Relaxed structures: HfPt2NiSi4

In HfPt2NiSi4, one Si atom in 16 (next to 2 Ni) was replaced by Al or Ge. All runs used one cell of 32 atoms, in which the atoms and the lattice relaxed.

Al substituting for Si (next to 2 Ni) in HfPt2NiSi4 (Pm), 1 in 16, relaxed in r2SCAN:
32
Lattice="0 7.4557 0 4.8521 -3.7278 -5.3565 -5.9738 0 -6.3874" pbc="T T T"
Ni -1.415 -1.838 -10.707
Ni -1.415 1.838 -10.707
Si -0.237 0 -10.289
Si -0.288 3.728 -10.344
Hf 1.234 -1.887 -9.129
Hf 1.234 1.887 -9.129
Si -1.454 -1.861 -8.404
Si -1.454 1.861 -8.404
Pt -2.949 0 -7.775
Pt -2.947 3.728 -7.708
Pt 2.422 0 -7.217
Pt 2.478 3.728 -7.248
Pt -0.329 0 -6.873
Pt -0.287 3.728 -6.92
Si -4.126 1.859 -6.567
Si -4.126 5.596 -6.567
Si 1.277 -1.853 -6.02
Si 1.277 1.853 -6.02
Si -2.29 0 -5.379
Si -2.29 3.728 -5.328
Ni -0.88 1.904 -4.887
Si 3.192 3.728 -4.885
Ni -0.88 5.552 -4.887
Si 3.066 0 -4.79
Si 0.296 3.728 -4.462
Al 0.227 0 -4.201
Hf 1.857 1.987 -3.239
Hf 1.857 5.468 -3.239
Si -0.908 1.906 -2.572
Si -0.908 5.549 -2.572
Pt 0.299 0 -1.133
Pt 0.225 3.728 -1.013

Al substituting for Si (next to 2 Ni) in HfPt2NiSi4 (Pm), 1 in 16, relaxed in PBEsol:
32
Lattice="0 7.4747 0 4.8257 -3.7374 -5.2515 -5.9974 0 -6.313" pbc="T T T"
Ni -1.441 -1.854 -10.6
Ni -1.441 1.854 -10.6
Si -0.332 0 -10.052
Si -0.37 3.737 -10.061
Hf 1.198 -1.876 -8.97
Hf 1.198 1.876 -8.97
Si -1.49 -1.865 -8.275
Si -1.49 1.865 -8.275
Pt -2.993 0 -7.695
Pt -2.975 3.737 -7.608
Pt 2.459 3.737 -7.167
Pt 2.383 0 -7.106
Pt -0.361 0 -6.805
Pt -0.301 3.737 -6.849
Si -4.132 1.858 -6.481
Si -4.132 5.617 -6.481
Si 1.264 -1.863 -5.927
Si 1.264 1.863 -5.927
Si -2.316 0 -5.297
Si -2.302 3.737 -5.244
Ni -0.888 1.898 -4.85
Si 3.166 3.737 -4.805
Ni -0.888 5.577 -4.85
Si 3.043 0 -4.685
Si 0.247 3.737 -4.356
Al 0.169 0 -4.051
Hf 1.838 1.999 -3.181
Hf 1.838 5.476 -3.181
Si -0.908 1.933 -2.518
Si -0.908 5.541 -2.518
Pt 0.284 0 -1.139
Pt 0.218 3.737 -1.012

Al substituting for Si (next to 2 Ni) in HfPt2NiSi4 (Pm), 1 in 16, relaxed in HSE06:
32
Lattice="0 7.4456 0 4.8485 -3.7228 -5.3032 -6.0235 0 -6.3729" pbc="T T T"
Ni -1.466 -1.834 -10.659
Ni -1.466 1.834 -10.659
Si -0.324 0 -10.183
Si -0.367 3.723 -10.236
Hf 1.198 -1.885 -9.073
Hf 1.198 1.885 -9.073
Si -1.489 -1.867 -8.348
Si -1.489 1.867 -8.348
Pt -2.98 0 -7.775
Pt -2.984 3.723 -7.678
Pt 2.408 0 -7.173
Pt 2.481 3.723 -7.218
Pt -0.299 3.723 -6.879
Pt -0.347 0 -6.839
Si -4.161 1.851 -6.558
Si -4.161 5.595 -6.558
Si 1.26 -1.854 -5.997
Si 1.26 1.854 -5.997
Si -2.314 0 -5.378
Si -2.302 3.723 -5.307
Ni -0.9 1.9 -4.87
Si 3.185 3.723 -4.853
Ni -0.9 5.545 -4.87
Si 3.066 0 -4.745
Si 0.248 3.723 -4.421
Al 0.161 0 -4.13
Hf 1.835 1.991 -3.215
Hf 1.835 5.455 -3.215
Si -0.914 1.917 -2.539
Si -0.914 5.528 -2.539
Pt 0.31 0 -1.092
Pt 0.23 3.723 -0.996

Ge substituting for Si (next to 2 Ni) in HfPt2NiSi4 (Pm), 1 in 16, relaxed in r2SCAN:
32
Lattice="0 7.434 0 4.8749 -3.717 -5.4236 -5.9478 0 -6.4177" pbc="T T T"
Ni -1.372 -1.85 -10.786
Ni -1.372 1.85 -10.786
Si -0.208 0 -10.397
Si -0.213 3.717 -10.402
Hf 1.293 -1.856 -9.237
Hf 1.293 1.856 -9.237
Si -1.43 -1.853 -8.487
Si -1.43 1.853 -8.487
Pt -2.946 0 -7.838
Pt -2.915 3.717 -7.772
Pt 2.425 0 -7.264
Pt 2.508 3.717 -7.334
Pt -0.323 0 -7.01
Pt -0.249 3.717 -6.997
Si -4.092 1.857 -6.603
Si -4.092 5.577 -6.603
Si 1.297 -1.864 -6.107
Si 1.297 1.864 -6.107
Si -2.266 0 -5.445
Si -2.222 3.717 -5.389
Si 3.156 0 -4.865
Ni -0.846 1.849 -4.885
Si 3.174 3.717 -4.943
Ni -0.846 5.585 -4.885
Si 0.3 3.717 -4.519
Ge 0.271 0 -4.139
Hf 1.856 1.955 -3.298
Hf 1.856 5.479 -3.298
Si -0.921 1.925 -2.552
Si -0.921 5.509 -2.552
Pt 0.277 0 -1.047
Pt 0.244 3.717 -1.033

Ge substituting for Si (next to 2 Ni) in HfPt2NiSi4 (Pm), 1 in 16, relaxed in PBEsol:
32
Lattice="0 7.4465 0 4.8491 -3.7233 -5.3098 -5.9782 0 -6.3387" pbc="T T T"
Ni -1.408 -1.853 -10.664
Ni -1.408 1.853 -10.664
Si -0.303 3.723 -10.152
Si -0.307 0 -10.104
Hf 1.254 -1.869 -9.067
Hf 1.254 1.869 -9.067
Si -1.467 -1.869 -8.349
Si -1.467 1.869 -8.349
Pt -2.98 0 -7.748
Pt -2.956 3.723 -7.664
Pt 2.486 3.723 -7.22
Pt 2.389 0 -7.144
Pt -0.351 0 -6.947
Pt -0.275 3.723 -6.907
Si -4.112 1.858 -6.513
Si -4.112 5.589 -6.513
Si 1.286 -1.876 -6.001
Si 1.286 1.876 -6.001
Si -2.286 0 -5.362
Si -2.256 3.723 -5.295
Ni -0.855 1.855 -4.858
Ni -0.855 5.592 -4.858
Si 3.123 0 -4.753
Si 3.148 3.723 -4.836
Si 0.246 3.723 -4.375
Ge 0.229 0 -4.042
Hf 1.831 1.954 -3.224
Hf 1.831 5.493 -3.224
Si -0.924 1.937 -2.506
Si -0.924 5.51 -2.506
Pt 0.277 0 -1.056
Pt 0.238 3.723 -1.03

Ge substituting for Si (next to 2 Ni) in HfPt2NiSi4 (Pm), 1 in 16, relaxed in HSE06:
32
Lattice="0 7.4317 0 4.873 -3.7158 -5.3578 -5.9996 0 -6.3885" pbc="T T T"
Ni -1.428 -1.848 -10.71
Ni -1.428 1.848 -10.71
Si -0.285 0 -10.263
Si -0.291 3.716 -10.287
Hf 1.248 -1.861 -9.151
Hf 1.248 1.861 -9.151
Si -1.466 -1.861 -8.407
Si -1.466 1.861 -8.407
Pt -2.97 0 -7.803
Pt -2.953 3.716 -7.732
Pt 2.512 3.716 -7.284
Pt 2.42 0 -7.206
Pt -0.336 0 -6.942
Pt -0.265 3.716 -6.927
Si -4.131 1.855 -6.579
Si -4.131 5.577 -6.579
Si 1.29 -1.875 -6.067
Si 1.29 1.875 -6.067
Si -2.292 0 -5.408
Si -2.257 3.716 -5.353
Ni -0.887 1.863 -4.858
Si 3.172 3.716 -4.89
Ni -0.887 5.569 -4.858
Si 3.158 0 -4.806
Si 0.256 3.716 -4.445
Ge 0.241 0 -4.166
Hf 1.829 1.944 -3.263
Hf 1.829 5.487 -3.263
Si -0.923 1.925 -2.522
Si -0.923 5.506 -2.522
Pt 0.294 0 -1.023
Pt 0.253 3.716 -1.009
